CsKZrF6 (P312)

This crystal was built from CsInZrF6 (C2) by replacing In by K.

Method
We optimised the atoms and lattice with plane-wave PBEsol in our DFT code, keeping the symmetry. We then ran the hybrid HSE06 (our DFT code) on the result. For comparison we relaxed it with the machine-learned potential PET-MAD-S 1.6.

Computing times, on virtual CPUs of a shared AMD EPYC server
Method | k-points | One run
PBEsol (our DFT code) | 5×5×5 | 29 s on 1 CPU
r2SCAN (our DFT code) | 5×5×5 | 43 s on 1 CPU
SCAN0 (VASP) | 3×3×3 | not given
HSE06 (our DFT code) | 3×3×3 | 46 s on 1 CPU
PET-MAD-S 1.6 | n/a | under 1 s on 1 CPU
One run is the wall time to compute the 9-atom cell from scratch, at fixed geometry with those k-points, plus any analysis of its bands, orbitals and charges, which differs between methods.

Properties
Property | Method and value
Band gap (eV) | PBEsol gives 6.98, HSE06 gives 8.91
Formation energy (eV/atom) | PBEsol gives −3.414, PET-MAD-S 1.6 gives −3.678
Volume per atom (Å³) | PBEsol gives 22.96, PET-MAD-S 1.6 gives 23.09
Mean static permittivity | PBEsol gives 6.4
Bulk modulus (GPa) | PBEsol gives 16, PET-MAD-S 1.6 gives 17
Harmonic-mean electron mass (m_e) | PBEsol gives 0.632

In PBEsol the gap is direct; the valence edge is mainly F p.

Stability
At 0 K, PBEsol finds no imaginary vibration at the zone centre, though r2SCAN in our DFT code finds a vibration that is very soft or unstable.

Structure
The crystal is trigonal (P312). Its primitive cell in JSON:
{"lattice_angstrom": [[3.2023, -5.5466, 0.0038], [3.2023, 5.5466, 0.0038], [-0.0068, 0.0, 5.8168]], "species": ["F", "F", "F", "F", "F", "F", "Zr", "K", "Cs"], "fractional": [[0.5883, 0.6576, 0.3057], [0.3424, 0.4117, 0.6943], [0.3424, 0.9326, 0.3057], [0.0674, 0.6576, 0.6943], [0.0674, 0.4117, 0.3057], [0.5883, 0.9326, 0.6943], [0.3327, 0.6673, 0.5], [0.666, 0.334, 0.5], [0.9994, 0.0006, 0.0]]}